Relaxed structures: AgSnSe2

In AgSnSe2, one Sn atom in 7 was replaced by Ga, In or Sb. All runs used one cell of 28 atoms, in which the atoms and the lattice relaxed.

AgSnSe2 (R-3m), relaxed in PBE (VASP):
{"group": "R-3m", "cell": {"a": 4.07, "c": 19.742}, "sites": [["Ag", "3a", 0, 0, 0], ["Se", "6c", 0, 0, 0.2527], ["Sn", "3b", 0, 0, 0.5]]}

AgSnSe2 (R-3m), relaxed in PBEsol (CP2K):
{"group": "R-3m", "cell": {"a": 4.058, "c": 19.355}, "sites": [["Ag", "3a", 0, 0, 0], ["Se", "6c", 0, 0, 0.2555], ["Sn", "3b", 0, 0, 0.5]]}

Ga substituting for Sn in AgSnSe2 (R-3m), 1 in 7, relaxed in PBE (VASP):
{"group": "R-3", "cell": {"a": 10.676, "c": 19.74}, "sites": [["Ag", "3b", 0, 0, 0.5], ["Ag", "18f", 0.043, 0.8055, 0.1673], ["Ga", "3a", 0, 0, 0], ["Se", "6c", 0, 0, 0.2478], ["Se", "18f", 0.0457, 0.8198, 0.9181], ["Se", "18f", 0.0503, 0.8096, 0.4198], ["Sn", "18f", 0.0509, 0.8094, 0.6665]]}

In substituting for Sn in AgSnSe2 (R-3m), 1 in 7, relaxed in PBE (VASP):
{"group": "R-3", "cell": {"a": 10.739, "c": 19.768}, "sites": [["Ag", "3a", 0, 0, 0], ["Ag", "18f", 0.0469, 0.238, 0.6667], ["In", "3b", 0, 0, 0.5], ["Se", "6c", 0, 0, 0.2527], ["Se", "18f", 0.0477, 0.2386, 0.9194], ["Se", "18f", 0.0477, 0.2349, 0.4158], ["Sn", "18f", 0.0485, 0.2392, 0.1667]]}

In substituting for Sn in AgSnSe2 (R-3m), 1 in 7, relaxed in PBEsol (CP2K):
{"group": "R-3", "cell": {"a": 10.696, "c": 19.378}, "sites": [["Ag", "3b", 0, 0, 0.5], ["Ag", "18f", 0.0459, 0.8078, 0.167], ["In", "3a", 0, 0, 0], ["Se", "6c", 0, 0, 0.2446], ["Se", "18f", 0.0468, 0.8137, 0.913], ["Se", "18f", 0.0483, 0.8095, 0.4222], ["Sn", "18f", 0.0491, 0.8095, 0.6667]]}

Sb substituting for Sn in AgSnSe2 (R-3m), 1 in 7, relaxed in PBE (VASP):
{"group": "R-3", "cell": {"a": 10.786, "c": 19.733}, "sites": [["Ag", "3b", 0, 0, 0.5], ["Ag", "18f", 0.0488, 0.8103, 0.1666], ["Sb", "3a", 0, 0, 0], ["Se", "6c", 0, 0, 0.2469], ["Se", "18f", 0.0472, 0.8086, 0.42], ["Se", "18f", 0.0489, 0.8111, 0.9143], ["Sn", "18f", 0.0467, 0.8093, 0.6666]]}

Sb substituting for Sn in AgSnSe2 (R-3m), 1 in 7, relaxed in PBEsol (CP2K):
{"group": "R-3", "cell": {"a": 10.753, "c": 19.345}, "sites": [["Ag", "3a", 0, 0, 0], ["Ag", "18f", 0.0482, 0.2385, 0.6668], ["Sb", "3b", 0, 0, 0.5], ["Se", "6c", 0, 0, 0.2558], ["Se", "18f", 0.0473, 0.2387, 0.9228], ["Se", "18f", 0.0487, 0.2374, 0.4115], ["Sn", "18f", 0.0468, 0.2374, 0.1665]]}
